TmMn4P2 (P42/mnm)

The starting structure is that of LuNi4As2 (P42/mnm), with Lu replaced by Tm, Ni replaced by Mn, and As replaced by P.

Method
VASP relaxed the atoms and the lattice in PBE, with PBE PAW potentials (P, Mn_pv, Tm_3), a 520 eV cutoff, Gaussian smearing of 0.1 eV and 4×4×7 k-points along the computed cell's own vectors. The spins are collinear and spin–orbit coupling is left out, so no moment has an orbital part. An atom's moment is the part within a sphere round it, so the atoms' moments needn't add up to the cell's. In a test, a search of spin orders like the one below ended with antiparallel spins for three in four known antiferromagnets, and with parallel ones for seven in eight ferromagnets.

Computing times, on virtual CPUs of a shared Intel Xeon server
Method | k-points | Work | Runs | Total CPU time
PBE (VASP) | 4×4×7 | 1 cell of 14 atoms, relaxed | 6 | 12 h
A total includes any relaxation, mostly from another method's geometry, and further runs for band edges, spin states, other properties or references, whose cells and meshes can differ.

The 4f electrons of Tm are frozen in the core, as in Tm³⁺, so no computed moment includes theirs. By Hund's rules the free ion has 7 μB, from spin and orbit together, and a crystal's field can lower that. The PBE formation energy is against the pure elements, each relaxed by the same method, and has no fitted corrections. In a test on known compounds, such values lay typically 0.05 eV per atom from measured enthalpies, and over 0.18 in one case of ten. It doesn't show whether the crystal is stable against other compounds.

Structure
The crystal is tetragonal, P42/mnm (No. 136), with a = 6.951 Å, c = 3.680 Å. These and the sites are of the conventional cell, and the computed one has 14 atoms.

Element | Site | Position | Spin moment in PBE, without the 4f electrons of Tm (μB)
P | 4g | 0.2153, 0.7847, 0 | 0.00
Mn | 8i | 0.0836, 0.3469, 0 | 0.00
Tm | 2b | 0, 0, 1/2 | 0.00

Results
Property | Method and value
Net spin moment of the 14-atom cell, without the 4f electrons of Tm | PBE gives 0.00 μB
Formation energy | PBE gives −0.713 eV/atom
Volume | PBE gives 12.70 Å³ per atom

In PBE the state given has no atom with a moment of 0.1 μB or more, and no gap or one of under 0.1 eV. Its spins started with sizes of 4 μB on Mn. The crystal was first relaxed from a start with parallel spins, and two other patterns of signs were then tried at that geometry. The first state is the one given. The nearest other had antiparallel spins that cancel, and lay within 1 meV per atom of Mn of it, above or below. So small a difference leaves the true order open. The relaxation kept the symmetry of the atoms and their starting spins. Any distortions of under 0.02 Å were then averaged out.